Relaxed structures: Mn2CoAl

In Mn2CoAl, one Mn atom in 16 (next to 4 Co and 4 Mn) was replaced by V or Zn. All runs used one cell of 32 atoms, in which the atoms and the lattice relaxed.

V substituting for Mn (next to 4 Co and 4 Mn) in Mn2CoAl (F-43m), 1 in 16, spin-polarized, relaxed in r2SCAN (doubtful):
{"group": "F-43m", "cell": {"a": 11.86}, "sites": [["Al", "4a", 0, 0, 0], ["Al", "4b", 0, 0, 0.5], ["Al", "24g", 0.0032, 0.25, 0.25], ["Co", "16e", 0.125, 0.125, 0.375], ["Co", "16e", 0.1287, 0.1287, 0.8713], ["Mn", "4c", 0.25, 0.25, 0.25], ["Mn", "16e", 0.1247, 0.1247, 0.1247], ["Mn", "16e", 0.1272, 0.1272, 0.6272], ["Mn", "24f", 0, 0, 0.2512], ["V", "4d", 0.25, 0.25, 0.75]]}

V substituting for Mn (next to 4 Co and 4 Mn) in Mn2CoAl (F-43m), 1 in 16, spin-polarized, relaxed in PBEsol (doubtful):
{"group": "F-43m", "cell": {"a": 11.295}, "sites": [["Al", "4a", 0, 0, 0], ["Al", "4b", 0, 0, 0.5], ["Al", "24g", 0.0001, 0.25, 0.25], ["Co", "16e", 0.1252, 0.1252, 0.3748], ["Co", "16e", 0.1259, 0.1259, 0.8741], ["Mn", "4c", 0.25, 0.25, 0.25], ["Mn", "16e", 0.1237, 0.1237, 0.6237], ["Mn", "16e", 0.1249, 0.1249, 0.1249], ["Mn", "24f", 0, 0, 0.2505], ["V", "4d", 0.25, 0.25, 0.75]]}

V substituting for Mn (next to 4 Co and 4 Mn) in Mn2CoAl (F-43m), 1 in 16, spin-polarized, relaxed in r2SCAN+rVV10 (doubtful):
{"group": "F-43m", "cell": {"a": 11.828}, "sites": [["Al", "4a", 0, 0, 0], ["Al", "4b", 0, 0, 0.5], ["Al", "24g", 0.0033, 0.25, 0.25], ["Co", "16e", 0.125, 0.125, 0.375], ["Co", "16e", 0.1287, 0.1287, 0.8713], ["Mn", "4c", 0.25, 0.25, 0.25], ["Mn", "16e", 0.1246, 0.1246, 0.1246], ["Mn", "16e", 0.1274, 0.1274, 0.6274], ["Mn", "24f", 0, 0, 0.2514], ["V", "4d", 0.25, 0.25, 0.75]]}

Zn substituting for Mn (next to 4 Co and 4 Mn) in Mn2CoAl (F-43m), 1 in 16, spin-polarized, relaxed in r2SCAN:
{"group": "F-43m", "cell": {"a": 11.785}, "sites": [["Al", "4a", 0, 0, 0], ["Al", "4b", 0, 0, 0.5], ["Al", "24g", 0.0052, 0.25, 0.25], ["Co", "16e", 0.124, 0.124, 0.876], ["Co", "16e", 0.1251, 0.1251, 0.3749], ["Mn", "4c", 0.25, 0.25, 0.25], ["Mn", "16e", 0.122, 0.122, 0.122], ["Mn", "16e", 0.1312, 0.1312, 0.6312], ["Mn", "24f", 0, 0, 0.2555], ["Zn", "4d", 0.25, 0.25, 0.75]]}

Zn substituting for Mn (next to 4 Co and 4 Mn) in Mn2CoAl (F-43m), 1 in 16, spin-polarized, relaxed in PBEsol (doubtful):
{"group": "F-43m", "cell": {"a": 11.323}, "sites": [["Al", "4a", 0, 0, 0], ["Al", "4b", 0, 0, 0.5], ["Al", "24g", 0.0011, 0.25, 0.25], ["Co", "16e", 0.1247, 0.1247, 0.8753], ["Co", "16e", 0.125, 0.125, 0.375], ["Mn", "4c", 0.25, 0.25, 0.25], ["Mn", "16e", 0.1232, 0.1232, 0.6232], ["Mn", "16e", 0.1251, 0.1251, 0.1251], ["Mn", "24f", 0, 0, 0.2493], ["Zn", "4d", 0.25, 0.25, 0.75]]}

Zn substituting for Mn (next to 4 Co and 4 Mn) in Mn2CoAl (F-43m), 1 in 16, spin-polarized, relaxed in r2SCAN+rVV10:
{"group": "F-43m", "cell": {"a": 11.753}, "sites": [["Al", "4a", 0, 0, 0], ["Al", "4b", 0, 0, 0.5], ["Al", "24g", 0.0051, 0.25, 0.25], ["Co", "16e", 0.124, 0.124, 0.876], ["Co", "16e", 0.1251, 0.1251, 0.3749], ["Mn", "4c", 0.25, 0.25, 0.25], ["Mn", "16e", 0.122, 0.122, 0.122], ["Mn", "16e", 0.1311, 0.1311, 0.6311], ["Mn", "24f", 0, 0, 0.2555], ["Zn", "4d", 0.25, 0.25, 0.75]]}
